Crystal record: CoMnCSe (Pmn21)

This crystal was derived from CoMnCTe (Pmn21; itself made from FeP by substitution) by replacing Te by Se.

Structure relaxed by PBEsol in a DFT program. Also run on that structure: r2SCAN. Relaxed separately: the machine-learned potential MACE-MPA-0.

Computing times, on virtual CPUs of a shared Intel Xeon (Granite Rapids) server
Method | k-points | One run
PBEsol | 12×5×7 | 3 min on 4 CPUs
r2SCAN | 12×5×7 | 4.5 min on 2 CPUs
MACE-MPA-0 | n/a | 4.8 s on 1 CPU
One run is the wall time to compute the 8-atom cell from scratch, at fixed geometry with those k-points, plus any analysis of its bands, orbitals and charges, which differs between methods.

The formation energy's elemental references include diamond-cubic C and antiferromagnetic fcc Mn. Bulk CoMnCSe was computed with parallel spins. At its relaxed geometry under PBEsol, the lower of two antiparallel starts ends about 35 meV per magnetic atom higher, and no other order was tried.

Property | Method and value
Formation energy (eV/atom) | PBEsol gives 0.066, MACE-MPA-0 gives 0.105
Spin moment per atom (μB) | PBEsol gives 0.48, r2SCAN gives 0.50
Volume per atom (Å³) | PBEsol gives 12.00, MACE-MPA-0 gives 12.34
Bulk modulus (GPa) | MACE-MPA-0 gives 91

It has no band gap in PBEsol, and the states at the Fermi level are mainly Mn d and Co d. The hybrid HSEsol in a DFT program has no result, as its electronic state failed the program's own checks.

At 0 K, MACE-MPA-0 finds no imaginary vibration in a supercell of 32 atoms. In PBEsol it is unstable against its elements.

data_CoMnCSe
_symmetry_space_group_name_H-M 'Pmn21'
_symmetry_Int_Tables_number 31
_cell_length_a 2.872
_cell_length_b 6.655
_cell_length_c 5.023
_cell_angle_alpha 90
_cell_angle_beta 90
_cell_angle_gamma 90
loop_
_atom_site_label
_atom_site_fract_x
_atom_site_fract_y
_atom_site_fract_z
C1 0 0.5886 0.1255
Mn1 0 0.5792 0.7498
Co1 0 0.2208 0.6389
Se1 0 0.8877 0.4857